Crystal record: Sn2CdO2Cl2 (C2/m)

Sn2CdO2Cl2 was derived from Sn2ZnO2Cl2 (C2/m) by replacing Zn by Cd.

We optimised the atoms and lattice with plane-wave r2SCAN+rVV10, keeping the symmetry. We then ran the hybrid HSE06 and the hybrid HISS on the result. For comparison we relaxed it with rVV10.

Computing times, on virtual CPUs of a shared AMD EPYC server
Method | k-points | One run
r2SCAN+rVV10 | 11×11×11 | 2 min on 2 CPUs
rVV10 | 11×11×11 | 1.8 min on 2 CPUs
r2SCAN | 11×11×11 | 89 s on 2 CPUs
HSE06 | 6×6×6 | 42 s on 4 CPUs
HISS | 6×6×6 | 46 s on 4 CPUs
One run is the wall time to compute the 7-atom cell from scratch, at fixed geometry with those k-points, plus any analysis of its bands, orbitals and charges, which differs between methods.

HISS is a doubly range-separated hybrid on PBE, with exact exchange only at middle range.

{"space_group": "C2/m (No. 12)", "abc_angstrom": [12.52, 3.641, 8.002], "angles": [90, 126.05, 90], "sites": [["O", "4i", 0.2004, 0, 0.062], ["Cl", "4i", 0.5824, 0, 0.2881], ["Cd", "2a", 0, 0, 0], ["Sn", "4i", 0.1811, 0, 0.7739]]}

Cd has 4 Cl at 2.63 and 2 O at 2.25 Å; Sn has 3 O at 2.17 to 2.22 Å.

At 0 K, r2SCAN+rVV10 finds no imaginary vibration at the zone centre.

Property | Method and value
Band gap (eV) | r2SCAN+rVV10 gives 2.40, HSE06 gives 2.91, rVV10 gives 1.95, HISS gives 3.26
Formation energy (eV/atom) | r2SCAN+rVV10 gives −1.395, rVV10 gives −1.376
Volume per atom (Å³) | r2SCAN+rVV10 gives 21.06, rVV10 gives 21.57
Harmonic-mean electron mass (m_e) | r2SCAN+rVV10 gives 0.479, rVV10 gives 0.488
Harmonic-mean hole mass (m_e) | r2SCAN+rVV10 gives 1.17
Highest TO phonon at Γ (cm⁻¹) | r2SCAN+rVV10 gives 464, rVV10 gives 426

In r2SCAN+rVV10 the gap is indirect; the valence edge is mainly Sn s and O p; the conduction edge is mainly Sn p.